Relaxed structures from a DFT study of Ti on Ta's site in LiTaO3 (R3c)

They can include metastable forms and reference structures, such as a clean host or a free molecule. Learned potentials proposed many of the starting structures, and made any amorphous part.

A periodic cell (Li16O48Ta15Ti, net moment 1 μB), relaxed in DD-RSH-CAM:
80
Lattice="5.1374 -8.8982 0 -5.1374 -8.8982 0 -5.1374 -2.9661 -9.201" pbc="T T T"
Li -5.122 -11.88 -9.187
Li -2.585 -7.449 -9.181
Li -0.004 -11.883 -9.104
Ta -5.155 -14.842 -8.485
Ta -7.69 -10.38 -8.497
Ta -2.546 -10.418 -8.452
Ta -5.116 -5.894 -8.462
O -4.189 -19.485 -7.526
O -4.12 -16.103 -7.5
O -6.765 -15.056 -7.512
O -1.619 -15.041 -7.517
O -4.537 -13.3 -7.528
O -6.698 -11.661 -7.502
O -1.548 -11.674 -7.477
O -4.19 -10.619 -7.506
O -1.959 -8.852 -7.525
O -7.087 -8.847 -7.526
O -4.123 -7.219 -7.51
O -4.539 -4.382 -7.528
Li -2.604 -13.331 -7.024
Li -5.121 -8.902 -6.896
Li -0.012 -8.892 -6.873
Li -2.62 -4.431 -6.863
Ti 0.125 -11.713 -6.256
Ta -2.543 -16.314 -6.197
Ta -5.134 -11.876 -6.179
Ta -2.575 -7.43 -6.187
O -3.564 -17.575 -5.211
O -3.097 -14.739 -5.233
O -6.157 -13.151 -5.212
O -0.885 -13.186 -5.152
O -3.501 -12.114 -5.21
O -0.556 -10.351 -5.238
O -5.744 -10.346 -5.215
O -3.573 -8.719 -5.212
O -6.065 -7.658 -5.224
O -0.943 -7.656 -5.227
O -3.173 -5.901 -5.214
O -3.549 -3.202 -5.235
Li -2.515 -10.412 -4.644
Li 2.555 -10.393 -4.585
Li -5.088 -6.001 -4.58
Li -0.033 -5.955 -4.571
Ta -5.141 -8.918 -3.881
Ta -0.004 -8.914 -3.898
Ta -2.604 -4.444 -3.894
Ta -2.644 -13.362 -3.833
O -1.622 -18.027 -2.913
O -1.596 -14.635 -2.883
O -4.24 -13.562 -2.903
O 0.916 -13.579 -2.923
O -1.938 -11.839 -2.939
O -4.127 -10.199 -2.909
O 1.016 -10.178 -2.908
O -1.627 -9.142 -2.929
O -4.539 -7.372 -2.925
O 0.591 -7.361 -2.938
O -1.579 -5.725 -2.911
O -1.976 -2.918 -2.928
Li 0.004 -11.859 -2.284
Li -2.574 -7.413 -2.317
Li 2.537 -7.424 -2.26
Li -0.041 -2.961 -2.241
Ta -0.011 -14.844 -1.58
Ta -2.57 -10.385 -1.592
Ta 2.567 -10.39 -1.584
Ta -0.02 -5.945 -1.557
O -1.007 -16.129 -0.6
O -0.61 -13.315 -0.605
O -3.576 -11.681 -0.623
O 1.552 -11.67 -0.615
O -0.945 -10.621 -0.625
O -3.168 -8.866 -0.613
O 1.967 -8.862 -0.606
O -1.019 -7.252 -0.613
O -3.515 -6.168 -0.62
O 1.607 -6.18 -0.618
O -0.612 -4.417 -0.612
O -0.943 -1.725 -0.623
Li -2.554 -4.432 -0.001

A periodic cell (Li16O48Ta15Ti, atomic moments summing to 0.8 μB), relaxed in r2SCAN:
80
Lattice="5.1374 -8.8982 0 -5.1374 -8.8982 0 -5.1374 -2.9661 -9.201" pbc="T T T"
Li -2.568 -16.307 -9.192
Li -5.126 -11.876 -9.166
Li -2.579 -7.448 -9.165
Li -0.021 -11.881 -9.106
Ta -5.161 -14.839 -8.482
Ta -7.703 -10.389 -8.5
Ta -2.555 -10.418 -8.453
Ta -5.123 -5.901 -8.462
O -4.218 -19.453 -7.523
O -4.137 -16.137 -7.505
O -6.794 -15.031 -7.516
O -1.645 -15.018 -7.511
O -4.511 -13.29 -7.533
O -6.721 -11.693 -7.502
O -1.563 -11.701 -7.488
O -4.223 -10.594 -7.517
O -7.058 -8.842 -7.533
O -1.931 -8.844 -7.535
O -4.142 -7.255 -7.508
O -4.512 -4.384 -7.518
Li -2.595 -13.321 -6.93
Li -5.127 -8.912 -6.873
Li -0.016 -8.883 -6.878
Li -2.616 -4.441 -6.841
Ta -2.547 -16.33 -6.202
Ta -5.142 -11.876 -6.181
Ti 0.104 -11.74 -6.248
Ta -2.578 -7.436 -6.188
O -3.554 -17.606 -5.207
O -3.139 -14.738 -5.244
O -6.144 -13.189 -5.214
O -0.913 -13.184 -5.156
O -3.488 -12.081 -5.22
O -5.784 -10.337 -5.221
O -0.602 -10.349 -5.228
O -3.569 -8.751 -5.215
O -6.049 -7.626 -5.218
O -0.924 -7.634 -5.235
O -3.207 -5.894 -5.221
O -3.514 -3.177 -5.233
Li -2.531 -10.41 -4.627
Li 2.553 -10.393 -4.57
Li -0.037 -5.955 -4.555
Li -5.096 -5.979 -4.524
Ta -5.145 -8.918 -3.88
Ta -0.011 -8.916 -3.902
Ta -2.599 -4.449 -3.894
Ta -2.625 -13.359 -3.848
O -1.648 -18.005 -2.917
O -1.599 -14.671 -2.894
O 0.888 -13.56 -2.936
O -4.251 -13.533 -2.911
O -1.91 -11.827 -2.936
O -4.144 -10.234 -2.908
O 0.999 -10.209 -2.906
O -1.655 -9.11 -2.93
O -4.504 -7.367 -2.928
O 0.618 -7.351 -2.944
O -1.588 -5.755 -2.911
O -1.943 -2.916 -2.928
Li 0.002 -11.868 -2.271
Li -2.579 -7.411 -2.299
Li 2.536 -7.432 -2.244
Li -0.038 -2.965 -2.24
Ta -0.016 -14.848 -1.577
Ta -2.572 -10.385 -1.591
Ta 2.564 -10.393 -1.582
Ta -0.013 -5.939 -1.565
O -1.003 -16.162 -0.608
O -0.644 -13.303 -0.618
O -3.563 -11.708 -0.616
O 1.56 -11.707 -0.617
O -0.926 -10.588 -0.622
O -3.212 -8.857 -0.619
O 1.932 -8.852 -0.616
O -1.01 -7.275 -0.616
O 1.632 -6.152 -0.621
O -3.498 -6.136 -0.622
O -0.647 -4.405 -0.612
O -0.923 -1.699 -0.624
